Hexagonal CaMoN2 from first principles

CaMoN2 was derived from MgMoN2 (P63/mmc) by replacing Mg by Ca.

We optimised the atoms and lattice with plane-wave r2SCAN in VASP, keeping the symmetry. We then ran the hybrid HSE06 (Quantum ESPRESSO) on the result.

Computing times, on virtual CPUs of a shared Intel Xeon server
Method | k-points | One run
r2SCAN (VASP) | 9×9×2 | not given
mTASK (VASP) | 9×9×2 | not given
HSE06 (Quantum ESPRESSO) | 5×5×1 | 3.1 min on 6 CPUs
One run is the wall time to compute the 8-atom cell from scratch, at fixed geometry with those k-points, plus any analysis of its bands, orbitals and charges, which differs between methods.

The HSE06 k-mesh misses a band edge, which was reached by a step of 0.51 eV along the r2SCAN bands. A mobility here is the drift mobility that phonons alone allow, with no impurities, defects or alloy disorder; a Hall mobility can be 0.6 to 2 times that. It is from the Boltzmann equation at the r2SCAN geometry, with bands fitted to a separate HSE06 run and spin–orbit coupling added. The phonons and couplings are PBEsol's, as the program for them takes no meta-GGA. The phonons are adjusted to match the speeds of sound and zone-centre vibrations of r2SCAN (VASP), and PBEsol's permittivity is lowered by a rule tuned to measured ones. In tests with r2SCAN the mobility was 0.7 to 1.2 times the highest measured one for the purest crystals (Si, Ge, GaAs and InP). Across 33 crystals this ratio was typically 1.3, as it was with PBEsol, and between 0.8 and 5 in four cases out of five. A change of under about 10% can be numerical.

data_CaMoN2
_symmetry_space_group_name_H-M 'P63/mmc'
_symmetry_Int_Tables_number 194
_cell_length_a 3.025
_cell_length_b 3.025
_cell_length_c 11.404
_cell_angle_alpha 90
_cell_angle_beta 90
_cell_angle_gamma 120
loop_
_atom_site_label
_atom_site_fract_x
_atom_site_fract_y
_atom_site_fract_z
N1 0.6667 0.3333 0.1403
Ca1 0 0 0
Mo1 0.3333 0.6667 0.25

Method | Band gap (eV) | Formation energy (eV/atom) | Volume per atom (Å³) | Electron mobility at 300 K (mean over directions), in cm²/(V s)
r2SCAN | 0.13 | −1.111 | 11.30 | 164
HSE06 | 0.56 | n/a | n/a | n/a

At 0 K, r2SCAN finds no imaginary vibration at the zone centre.